Tetragonal Ti2Cu2WRu3 from first principles

Ti2Cu2WRu3 was built from Ti4WRu3 (P4/mmm) by making a 2 + 2 superlattice of Ti and Ta (001) planes, then replacing Ta by Cu.

Our DFT code relaxed the cell in r2SCAN, with our DFT code's soft PAW datasets, plane waves to 500 eV, Gaussian smearing of 0.1 eV. A copy was also relaxed with the hybrid HSE06 (our DFT code) and PBEsol (our DFT code).

Computing times, on virtual CPUs of a shared AMD EPYC server
Method | k-points | One run
r2SCAN (our DFT code) | 11×11×3 | 53 s on 1 CPU
PBEsol (our DFT code) | 11×11×3 | 38 s on 1 CPU
rMS-RPBEl (VASP) | 11×11×3 | not given
r2SCAN+SOC (our DFT code) | 11×11×3 | 2.5 min on 1 CPU
HSE06 (our DFT code) | 9×9×3 | 78 s on 4 CPUs
One run is the wall time to compute the 8-atom cell from scratch, at fixed geometry with those k-points, plus any analysis of its bands, orbitals and charges, which differs between methods.

A machine-learned potential finds that this structure, once disturbed, distorts and gains at least 14 meV per atom. HSE06 tends to make a metal's bands too wide and its moments too large, so a GGA is often nearer to measurement. The density of states is a broadened average over interpolated bands, and can be 20% or more from the value at the Fermi level itself.

data_Ti2Cu2WRu3
_symmetry_space_group_name_H-M 'P4mm'
_symmetry_Int_Tables_number 99
_cell_length_a 3.112
_cell_length_b 3.112
_cell_length_c 11.492
_cell_angle_alpha 90
_cell_angle_beta 90
_cell_angle_gamma 90
loop_
_atom_site_label
_atom_site_fract_x
_atom_site_fract_y
_atom_site_fract_z
Cu1 0 0 0.1364
Ti1 0 0 0.8754
Cu2 0 0 0.3652
Ti2 0 0 0.6094
Ru1 0.5 0.5 0.4925
Ru2 0.5 0.5 0.2455
Ru3 0.5 0.5 0.7499
W1 0.5 0.5 0.0257

At 0 K, PBEsol finds no imaginary vibration at the zone centre, though the machine-learned potential SevenNet-0 finds it unstable, with imaginary vibration in a supercell of 32 atoms (down to 73i cm⁻¹).

Formation energy (eV/atom): r2SCAN gives −0.112, HSE06 gives −0.134, PBEsol gives −0.078
Volume per atom (Å³): r2SCAN gives 13.91, HSE06 gives 13.90, PBEsol gives 13.66
Bulk modulus (GPa): r2SCAN gives 214, HSE06 gives 215, PBEsol gives 225
Density of states at E_F (states/eV per atom): r2SCAN gives 0.62, HSE06 gives 0.34, PBEsol gives 0.68

It has no band gap in r2SCAN. It has none in HSE06 either.